Orthorhombic Mg5In6Ga from first principles

The starting structure is a calculated one from the Alexandria database (agm006100805).

Method
The geometry is from r2SCAN (our DFT code, 500 eV cutoff) under symmetry constraints. Values from PBEsol (our DFT code) and the machine-learned potential MACE-MPA-0 follow a separate relaxation.

Computing times, on virtual CPUs of a shared AMD EPYC server
Method | k-points | One run
r2SCAN (our DFT code) | 8×8×8 | 1.8 min on 2 CPUs
r2SCAN (VASP) | 8×8×8 | not given
PBEsol (our DFT code) | 8×8×8 | 1.8 min on 1 CPU
HSE06 (our DFT code) | 8×8×8 | 92 s on 16 CPUs
MACE-MPA-0 | n/a | under 1 s on 1 CPU
One run is the wall time to compute the 12-atom cell from scratch, at fixed geometry with those k-points, plus any analysis of its bands, orbitals and charges, which differs between methods.

The density of states is a broadened average over interpolated bands, and can be 20% or more from the value at the Fermi level itself.

Structure
The crystal is orthorhombic, Immm (No. 71), with a = 4.511 Å, b = 8.891 Å, c = 13.512 Å. Its sites are Mg 2a (0, 0, 0), 4i (0, 0, 0.3476), 4j (1/2, 0, 0.1729); Ga 2d (0, 1/2, 0); In 4h (1/2, 0.239, 0), 8l (0, 0.247, 0.1672).

Stability
At 0 K, PBEsol finds no imaginary vibration at the zone centre.

Properties
Property | r2SCAN | PBEsol | MACE-MPA-0
Formation energy (eV/atom) | −0.099 | −0.100 | −0.074
Volume per atom (Å³) | 22.58 | 22.33 | 23.45
Bulk modulus (GPa) | n/a | 46 | 39
Density of states within 0.4 eV of E_F (states/eV per atom) | 0.37 | 0.40 | n/a
Highest phonon at Γ (cm⁻¹) | n/a | 205 | 184

It has no band gap in r2SCAN. It has none in HSE06 either.